Monoclinic AuCuPd from first principles

This crystal was modelled from AuAg2 (P-3m1; itself made from Ag by substitution) by replacing Ag by Pd, then making a 1 + 1 superlattice of Pd and Cu (11-20) planes ({110} on the underlying cubic axes).

How was it computed?
Structure relaxed by PBEsol in a DFT program. Relaxed separately: the machine-learned potential PET-OMat-S and r2SCAN.

Computing times, on virtual CPUs of a shared Intel Xeon (Granite Rapids) server
Method | k-points | One run
PBEsol | 15×9×6 | 3.5 min on 1 CPU
r2SCAN | 15×9×6 | 2.9 min on 1 CPU
PET-OMat-S | n/a | under 1 s on 1 CPU
One run is the wall time to compute the 6-atom cell from scratch, at fixed geometry with those k-points, plus any analysis of its bands, orbitals and charges, which differs between methods.

The density of states is a broadened average over interpolated bands, and can be 20% or more from the value at the Fermi level itself.

What does the calculation predict?
Property | PBEsol | PET-OMat-S | r2SCAN
Formation energy (eV/atom) | −0.057 | −0.079 | −0.072
Volume per atom (Å³) | 14.47 | 15.18 | 14.81
Bulk modulus (GPa) | n/a | 146 | n/a
Density of states within 0.4 eV of E_F (states/eV per atom) | 0.43 | n/a | 0.36

It has no band gap in PBEsol.

What is known of its stability?
At 0 K, PET-OMat-S finds no imaginary vibration in a supercell of 24 atoms.

Where are the atoms?
data_AuCuPd
_symmetry_space_group_name_H-M 'P2/m'
_symmetry_Int_Tables_number 10
_cell_length_a 4.565
_cell_length_b 2.895
_cell_length_c 6.617
_cell_angle_alpha 90
_cell_angle_beta 97.07
_cell_angle_gamma 90
loop_
_atom_site_label
_atom_site_fract_x
_atom_site_fract_y
_atom_site_fract_z
Cu1 0.3079 0 0.6695
Pd1 0.2017 0.5 0.3528
Au1 0 0 0
Au2 0.5 0.5 0